Crystal record: CTi3O8 (R3m)

CTi3O8 was derived from GeSi3O8 (R3m; itself made from SiO2 by substitution) by replacing Ge by C, then replacing Si by Ti.

We optimised the atoms and lattice with plane-wave PBEsol, keeping the symmetry. We then ran r2SCAN on the result. For comparison we relaxed it with the machine-learned potential SevenNet-l3i5+D3(BJ).

Computing times, on virtual CPUs of a shared Intel Xeon (Granite Rapids) server
Method | k-points | One run
PBEsol | 6×6×6 | 1.9 min on 1 CPU
r2SCAN | 6×6×6 | 83 s on 1 CPU
SevenNet-l3i5+D3(BJ) | n/a | under 1 s on 1 CPU
One run is the wall time to compute the 12-atom cell from scratch, at fixed geometry with those k-points, plus any analysis of its bands, orbitals and charges, which differs between methods.

A machine-learned potential finds that this structure, once disturbed, distorts and gains at least 46 meV per atom. The formation energy's elemental references include diamond-cubic C.

data_CTi3O8
_symmetry_space_group_name_H-M 'R3m'
_symmetry_Int_Tables_number 160
_cell_length_a 5.414
_cell_length_b 5.414
_cell_length_c 27.915
_cell_angle_alpha 90
_cell_angle_beta 90
_cell_angle_gamma 120
loop_
_atom_site_label
_atom_site_fract_x
_atom_site_fract_y
_atom_site_fract_z
O1 0 0 0.6791
O2 0.3331 0.1665 0.1072
O3 0 0 0.2016
O4 0.1419 0.2838 0.2667
Ti1 0 0 0.1368
Ti2 0 0 0.7446
Ti3 0 0 0.6153
C1 0 0 0.2508

At 0 K, SevenNet-l3i5+D3(BJ) finds it unstable, with imaginary vibration at the zone centre (down to 171i cm⁻¹).

Band gap (eV): PBEsol gives 2.76, r2SCAN gives 3.21
Formation energy (eV/atom): PBEsol gives −2.462, SevenNet-l3i5+D3(BJ) gives −2.350
Volume per atom (Å³): PBEsol gives 19.68, SevenNet-l3i5+D3(BJ) gives 19.98
Harmonic-mean electron mass (m_e): PBEsol gives 1.205, r2SCAN gives 1.283
Harmonic-mean hole mass (m_e): PBEsol gives 1.75, r2SCAN gives 1.78

In PBEsol the gap is direct; the valence edge is mainly O p; the conduction edge is mainly Ti d.